Relaxed structures: TiWRu3Co2Ni

Hydrostatic pressure was applied to TiWRu3Co2Ni. The atoms and the lattice relaxed at each pressure.

TiWRu3Co2Ni (I212121), relaxed in BEEF-vdW (VASP):
{"group": "I2_12_12_1", "cell": {"a": 5.296, "b": 5.296, "c": 14.965}, "sites": [["Co", "4b", 0.25, 0.0017, 0], ["Co", "4c", 0, 0.25, 0.1188], ["Ni", "4c", 0, 0.25, 0.6202], ["Ru", "4a", 0.2482, 0, 0.25], ["Ru", "4c", 0, 0.25, 0.3789], ["Ru", "4c", 0, 0.25, 0.8782], ["Ti", "4a", 0.2452, 0.5, 0.25], ["W", "4b", 0.25, 0.494, 0]]}

TiWRu3Co2Ni (I212121), at 2 GPa, relaxed in r2SCAN (VASP):
{"group": "I2_12_12_1", "cell": {"a": 5.237, "b": 5.238, "c": 14.781}, "sites": [["Co", "4b", 0.25, 0.0017, 0], ["Co", "4c", 0, 0.25, 0.1183], ["Ni", "4c", 0, 0.25, 0.6198], ["Ru", "4a", 0.2483, 0, 0.25], ["Ru", "4c", 0, 0.25, 0.3789], ["Ru", "4c", 0, 0.25, 0.8783], ["Ti", "4a", 0.2454, 0.5, 0.25], ["W", "4b", 0.25, 0.4942, 0]]}

TiWRu3Co2Ni (I212121), at 2 GPa, relaxed in PBEsol (VASP):
{"group": "I2_12_12_1", "cell": {"a": 5.21, "b": 5.211, "c": 14.695}, "sites": [["Co", "4b", 0.25, 0.0019, 0], ["Co", "4c", 0, 0.25, 0.1189], ["Ni", "4c", 0, 0.25, 0.6202], ["Ru", "4a", 0.2479, 0, 0.25], ["Ru", "4c", 0, 0.25, 0.3784], ["Ru", "4c", 0, 0.25, 0.8777], ["Ti", "4a", 0.246, 0.5, 0.25], ["W", "4b", 0.25, 0.4945, 0]]}

TiWRu3Co2Ni (I212121), at 2 GPa, relaxed in BEEF-vdW (VASP):
{"group": "I2_12_12_1", "cell": {"a": 5.281, "b": 5.282, "c": 14.927}, "sites": [["Co", "4b", 0.25, 0.0016, 0.5], ["Co", "4c", 0, 0.25, 0.6189], ["Ni", "4c", 0, 0.25, 0.1203], ["Ru", "4a", 0.2482, 0, 0.75], ["Ru", "4c", 0, 0.25, 0.3781], ["Ru", "4c", 0, 0.25, 0.8787], ["Ti", "4a", 0.2454, 0.5, 0.75], ["W", "4b", 0.25, 0.4942, 0.5]]}

TiWRu3Co2Ni (I212121), at 4 GPa, relaxed in r2SCAN (VASP):
{"group": "I2_12_12_1", "cell": {"a": 5.225, "b": 5.226, "c": 14.749}, "sites": [["Co", "4b", 0.25, 0.0017, 0.5], ["Co", "4c", 0, 0.25, 0.6184], ["Ni", "4c", 0, 0.25, 0.1198], ["Ru", "4a", 0.2483, 0, 0.75], ["Ru", "4c", 0, 0.25, 0.3782], ["Ru", "4c", 0, 0.25, 0.8788], ["Ti", "4a", 0.2456, 0.5, 0.75], ["W", "4b", 0.25, 0.4944, 0.5]]}

TiWRu3Co2Ni (I212121), at 4 GPa, relaxed in PBEsol (VASP):
{"group": "I2_12_12_1", "cell": {"a": 5.198, "b": 5.199, "c": 14.664}, "sites": [["Co", "4b", 0.25, 0.0018, 0], ["Co", "4c", 0, 0.25, 0.119], ["Ni", "4c", 0, 0.25, 0.6203], ["Ru", "4a", 0.248, 0, 0.25], ["Ru", "4c", 0, 0.25, 0.3783], ["Ru", "4c", 0, 0.25, 0.8777], ["Ti", "4a", 0.2461, 0.5, 0.25], ["W", "4b", 0.25, 0.4946, 0]]}

TiWRu3Co2Ni (I212121), at 4 GPa, relaxed in BEEF-vdW (VASP):
{"group": "I2_12_12_1", "cell": {"a": 5.268, "b": 5.268, "c": 14.89}, "sites": [["Co", "4b", 0.25, 0.0015, 0.5], ["Co", "4c", 0, 0.25, 0.619], ["Ni", "4c", 0, 0.25, 0.1203], ["Ru", "4a", 0.2482, 0, 0.75], ["Ru", "4c", 0, 0.25, 0.378], ["Ru", "4c", 0, 0.25, 0.8786], ["Ti", "4a", 0.2456, 0.5, 0.75], ["W", "4b", 0.25, 0.4944, 0.5]]}

TiWRu3Co2Ni (I212121), at 8 GPa, relaxed in r2SCAN (VASP):
{"group": "I2_12_12_1", "cell": {"a": 5.201, "b": 5.202, "c": 14.688}, "sites": [["Co", "4b", 0.25, 0.0015, 0], ["Co", "4c", 0, 0.25, 0.1185], ["Ni", "4c", 0, 0.25, 0.62], ["Ru", "4a", 0.2483, 0, 0.25], ["Ru", "4c", 0, 0.25, 0.3786], ["Ru", "4c", 0, 0.25, 0.878], ["Ti", "4a", 0.2458, 0.5, 0.25], ["W", "4b", 0.25, 0.4946, 0]]}

TiWRu3Co2Ni (I212121), at 8 GPa, relaxed in PBEsol (VASP):
{"group": "I2_12_12_1", "cell": {"a": 5.175, "b": 5.176, "c": 14.604}, "sites": [["Co", "4b", 0.25, 0.0016, 0], ["Co", "4c", 0, 0.25, 0.1192], ["Ni", "4c", 0, 0.25, 0.6204], ["Ru", "4a", 0.248, 0, 0.25], ["Ru", "4c", 0, 0.25, 0.3781], ["Ru", "4c", 0, 0.25, 0.8775], ["Ti", "4a", 0.2464, 0.5, 0.25], ["W", "4b", 0.25, 0.4948, 0]]}

TiWRu3Co2Ni (I212121), at 8 GPa, relaxed in BEEF-vdW (VASP):
{"group": "I2_12_12_1", "cell": {"a": 5.241, "b": 5.242, "c": 14.82}, "sites": [["Co", "4b", 0.25, 0.0014, 0], ["Co", "4c", 0, 0.25, 0.1192], ["Ni", "4c", 0, 0.25, 0.6205], ["Ru", "4a", 0.2482, 0, 0.25], ["Ru", "4c", 0, 0.25, 0.3784], ["Ru", "4c", 0, 0.25, 0.8778], ["Ti", "4a", 0.2458, 0.5, 0.25], ["W", "4b", 0.25, 0.4946, 0]]}
